Relaxed structures: PbSnSTe

Hydrostatic pressure was applied to PbSnSTe. The atoms and the lattice relaxed at each pressure.

PbSnSTe (R3m), at 0.5 GPa, relaxed in PBE:
{"group": "R3m", "cell": {"a": 4.374, "c": 21.449}, "sites": [["Pb", "3a", 0, 0, 0.0108], ["S", "3a", 0, 0, 0.7505], ["Sn", "3a", 0, 0, 0.493], ["Te", "3a", 0, 0, 0.2457]]}

PbSnSTe (R3m), at 1 GPa, relaxed in PBE:
{"group": "R3m", "cell": {"a": 4.36, "c": 21.33}, "sites": [["Pb", "3a", 0, 0, 0.9902], ["S", "3a", 0, 0, 0.2482], ["Sn", "3a", 0, 0, 0.508], ["Te", "3a", 0, 0, 0.7536]]}

PbSnSTe (R3m), at 2 GPa, relaxed in PBE:
{"group": "R3m", "cell": {"a": 4.332, "c": 21.17}, "sites": [["Pb", "3a", 0, 0, 0.9911], ["S", "3a", 0, 0, 0.247], ["Sn", "3a", 0, 0, 0.5089], ["Te", "3a", 0, 0, 0.753]]}
